Relaxed structures: TaC

In TaC, a fraction x of the Ta atoms was replaced by Zr. Every composition used one cell of 8 atoms with 4 of these sites, and the atoms and the lattice relaxed.

ZrTa3C4 (Pm-3m), relaxed in PBE (VASP):
{"group": "Pm-3m", "cell": {"a": 4.529}, "sites": [["C", "1b", 0.5, 0.5, 0.5], ["C", "3d", 0, 0, 0.5], ["Ta", "3c", 0, 0.5, 0.5], ["Zr", "1a", 0, 0, 0]]}

Zr3TaC4 (Pm-3m), relaxed in PBE (VASP):
{"group": "Pm-3m", "cell": {"a": 4.644}, "sites": [["C", "1a", 0, 0, 0], ["C", "3c", 0, 0.5, 0.5], ["Ta", "1b", 0.5, 0.5, 0.5], ["Zr", "3d", 0, 0, 0.5]]}
